Relaxed structures: CdZn2STe2

In CdZn2STe2, one S atom in 9 was replaced by Cl or Se. All runs used one cell of 54 atoms, in which the atoms and the lattice relaxed.

CdZn2STe2 (P3m1), relaxed in r2SCAN+SOC (our DFT code):
{"group": "P3m1", "cell": {"a": 4.276, "c": 10.405}, "sites": [["Cd", "1b", "1/3", "2/3", 0.1873], ["S", "1a", 0, 0, 0.2617], ["Te", "1b", "1/3", "2/3", 0.9149], ["Te", "1c", "2/3", "1/3", 0.5736], ["Zn", "1a", 0, 0, 0.4855], ["Zn", "1c", "2/3", "1/3", 0.827]]}

CdZn2STe2 (P3m1), relaxed in revM06 (VASP):
{"group": "P3m1", "cell": {"a": 4.282, "c": 10.446}, "sites": [["Cd", "1c", "2/3", "1/3", 0.8131], ["S", "1a", 0, 0, 0.7391], ["Te", "1b", "1/3", "2/3", 0.4263], ["Te", "1c", "2/3", "1/3", 0.0843], ["Zn", "1a", 0, 0, 0.5143], ["Zn", "1b", "1/3", "2/3", 0.1727]]}

Cl substituting for S in CdZn2STe2 (P3m1), 1 in 9, relaxed in r2SCAN (our DFT code):
{"group": "R3m", "cell": {"a": 12.89, "c": 31.278}, "sites": [["Cd", "9b", 0.213, 0.4259, 0.7274], ["Cd", "9b", 0.2209, 0.1104, 0.3956], ["Cd", "9b", 0.2221, 0.111, 0.7299], ["Cl", "3a", 0, 0, 0.0889], ["S", "3a", 0, 0, 0.4201], ["S", "3a", 0, 0, 0.7537], ["S", "18c", 0.0004, 0.3314, 0.4207], ["Te", "9b", 0.1086, 0.5543, 0.8579], ["Te", "9b", 0.1108, 0.2216, 0.5244], ["Te", "9b", 0.1109, 0.2218, 0.8576], ["Te", "9b", 0.2217, 0.1109, 0.6385], ["Te", "9b", 0.2217, 0.1109, 0.9707], ["Te", "9b", 0.2219, 0.111, 0.3046], ["Zn", "3a", 0, 0, 0.1688], ["Zn", "3a", 0, 0, 0.4945], ["Zn", "3a", 0, 0, 0.828], ["Zn", "9b", 0.1098, 0.5549, 0.6087], ["Zn", "9b", 0.11, 0.555, 0.9427], ["Zn", "9b", 0.1107, 0.2214, 0.6089], ["Zn", "18c", 0.0016, 0.3341, 0.4952]]}

Cl substituting for S in CdZn2STe2 (P3m1), 1 in 9, relaxed in PBEsol (our DFT code):
{"group": "R3m", "cell": {"a": 12.781, "c": 31.024}, "sites": [["Cd", "9b", 0.2129, 0.4257, 0.7273], ["Cd", "9b", 0.2209, 0.1104, 0.3955], ["Cd", "9b", 0.2221, 0.1111, 0.7298], ["Cl", "3a", 0, 0, 0.0889], ["S", "3a", 0, 0, 0.4198], ["S", "3a", 0, 0, 0.7534], ["S", "18c", 0.0006, 0.3314, 0.4206], ["Te", "9b", 0.1084, 0.5542, 0.8581], ["Te", "9b", 0.1107, 0.2215, 0.5245], ["Te", "9b", 0.1109, 0.2218, 0.8577], ["Te", "9b", 0.2217, 0.1108, 0.6387], ["Te", "9b", 0.2217, 0.1109, 0.9708], ["Te", "9b", 0.2219, 0.1109, 0.3047], ["Zn", "3a", 0, 0, 0.1681], ["Zn", "3a", 0, 0, 0.4944], ["Zn", "3a", 0, 0, 0.8279], ["Zn", "9b", 0.1098, 0.5549, 0.6088], ["Zn", "9b", 0.11, 0.555, 0.9428], ["Zn", "9b", 0.1107, 0.2214, 0.609], ["Zn", "18c", 0.0015, 0.334, 0.4952]]}

Cl substituting for S in CdZn2STe2 (P3m1), 1 in 9, relaxed in HSE06 (VASP):
{"group": "R3m", "cell": {"a": 12.938, "c": 31.415}, "sites": [["Cd", "9b", 0.2117, 0.4235, 0.727], ["Cd", "9b", 0.2207, 0.1104, 0.3955], ["Cd", "9b", 0.222, 0.111, 0.7298], ["Cl", "3a", 0, 0, 0.0889], ["S", "3a", 0, 0, 0.4199], ["S", "3a", 0, 0, 0.7534], ["S", "18c", 0.0004, 0.3315, 0.4206], ["Te", "9b", 0.1086, 0.5543, 0.8581], ["Te", "9b", 0.1108, 0.2216, 0.5244], ["Te", "9b", 0.1109, 0.2218, 0.8577], ["Te", "9b", 0.2216, 0.1108, 0.6386], ["Te", "9b", 0.2218, 0.1109, 0.3048], ["Te", "9b", 0.2219, 0.1109, 0.9708], ["Zn", "3a", 0, 0, 0.1686], ["Zn", "3a", 0, 0, 0.4945], ["Zn", "3a", 0, 0, 0.8279], ["Zn", "9b", 0.1096, 0.5548, 0.6089], ["Zn", "9b", 0.1099, 0.555, 0.9429], ["Zn", "9b", 0.1106, 0.2212, 0.6089], ["Zn", "18c", 0.0015, 0.3342, 0.4952]]}

Se substituting for S in CdZn2STe2 (P3m1), 1 in 9, relaxed in r2SCAN (our DFT code):
{"group": "R3m", "cell": {"a": 12.846, "c": 31.271}, "sites": [["Cd", "9b", 0.2187, 0.4374, 0.7281], ["Cd", "9b", 0.2219, 0.1109, 0.7292], ["Cd", "9b", 0.2222, 0.4444, 0.0623], ["S", "3a", 0, 0, 0.4203], ["S", "3a", 0, 0, 0.7541], ["S", "18c", 0.0003, 0.3347, 0.0874], ["Se", "3a", 0, 0, 0.0868], ["Te", "9b", 0.1098, 0.5549, 0.8585], ["Te", "9b", 0.1109, 0.2218, 0.5243], ["Te", "9b", 0.111, 0.5555, 0.5245], ["Te", "9b", 0.2214, 0.1107, 0.6385], ["Te", "9b", 0.2218, 0.4436, 0.6375], ["Te", "9b", 0.2222, 0.4444, 0.9717], ["Zn", "3a", 0, 0, 0.1648], ["Zn", "3a", 0, 0, 0.4947], ["Zn", "3a", 0, 0, 0.8286], ["Zn", "9b", 0.1102, 0.5551, 0.9428], ["Zn", "9b", 0.1108, 0.2215, 0.6086], ["Zn", "9b", 0.1108, 0.5554, 0.6089], ["Zn", "18c", 0, 0.3333, 0.8286]]}

Se substituting for S in CdZn2STe2 (P3m1), 1 in 9, relaxed in PBEsol (our DFT code):
{"group": "R3m", "cell": {"a": 12.74, "c": 31.023}, "sites": [["Cd", "9b", 0.2186, 0.4372, 0.728], ["Cd", "9b", 0.2218, 0.1109, 0.7292], ["Cd", "9b", 0.2222, 0.4444, 0.0623], ["S", "3a", 0, 0, 0.4201], ["S", "3a", 0, 0, 0.7539], ["S", "18c", 0.0003, 0.3348, 0.0872], ["Se", "3a", 0, 0, 0.0867], ["Te", "9b", 0.1097, 0.5548, 0.8586], ["Te", "9b", 0.1109, 0.2218, 0.5243], ["Te", "9b", 0.1111, 0.5555, 0.5246], ["Te", "9b", 0.2214, 0.1107, 0.6386], ["Te", "9b", 0.2218, 0.4435, 0.6376], ["Te", "9b", 0.2222, 0.4444, 0.9718], ["Zn", "3a", 0, 0, 0.1649], ["Zn", "3a", 0, 0, 0.4946], ["Zn", "3a", 0, 0, 0.8286], ["Zn", "9b", 0.1101, 0.5551, 0.9429], ["Zn", "9b", 0.1107, 0.2215, 0.6086], ["Zn", "9b", 0.1108, 0.5554, 0.609], ["Zn", "18c", 0.0001, 0.3333, 0.8285]]}

Se substituting for S in CdZn2STe2 (P3m1), 1 in 9, relaxed in r2SCAN+SOC (our DFT code):
{"group": "R3m", "cell": {"a": 12.846, "c": 31.273}, "sites": [["Cd", "9b", 0.2187, 0.4373, 0.7281], ["Cd", "9b", 0.2219, 0.1109, 0.7292], ["Cd", "9b", 0.2222, 0.4444, 0.0624], ["S", "3a", 0, 0, 0.4203], ["S", "3a", 0, 0, 0.7541], ["S", "18c", 0.0003, 0.3347, 0.0874], ["Se", "3a", 0, 0, 0.0868], ["Te", "9b", 0.1098, 0.5549, 0.8585], ["Te", "9b", 0.1109, 0.2218, 0.5243], ["Te", "9b", 0.111, 0.5555, 0.5245], ["Te", "9b", 0.2215, 0.1107, 0.6385], ["Te", "9b", 0.2218, 0.4436, 0.6375], ["Te", "9b", 0.2222, 0.4444, 0.9717], ["Zn", "3a", 0, 0, 0.1648], ["Zn", "3a", 0, 0, 0.4947], ["Zn", "3a", 0, 0, 0.8286], ["Zn", "9b", 0.1102, 0.5551, 0.9429], ["Zn", "9b", 0.1108, 0.2215, 0.6086], ["Zn", "9b", 0.1108, 0.5554, 0.6089], ["Zn", "18c", 0, 0.3333, 0.8286]]}

Se substituting for S in CdZn2STe2 (P3m1), 1 in 9, relaxed in HSE06 (VASP):
{"group": "R3m", "cell": {"a": 12.887, "c": 31.393}, "sites": [["Cd", "9b", 0.2188, 0.4377, 0.728], ["Cd", "9b", 0.2219, 0.1109, 0.7291], ["Cd", "9b", 0.2222, 0.4444, 0.0622], ["S", "3a", 0, 0, 0.4201], ["S", "3a", 0, 0, 0.7539], ["S", "18c", 0.0002, 0.3347, 0.0871], ["Se", "3a", 0, 0, 0.0868], ["Te", "9b", 0.1097, 0.5548, 0.8586], ["Te", "9b", 0.1109, 0.2218, 0.5243], ["Te", "9b", 0.1111, 0.5555, 0.5246], ["Te", "9b", 0.2214, 0.1107, 0.6386], ["Te", "9b", 0.2218, 0.4435, 0.6377], ["Te", "9b", 0.2222, 0.4444, 0.9718], ["Zn", "3a", 0, 0, 0.1649], ["Zn", "3a", 0, 0, 0.4947], ["Zn", "3a", 0, 0, 0.8286], ["Zn", "9b", 0.1102, 0.5551, 0.943], ["Zn", "9b", 0.1108, 0.2215, 0.6087], ["Zn", "9b", 0.1108, 0.5554, 0.6091], ["Zn", "18c", 0.0001, 0.3332, 0.8285]]}
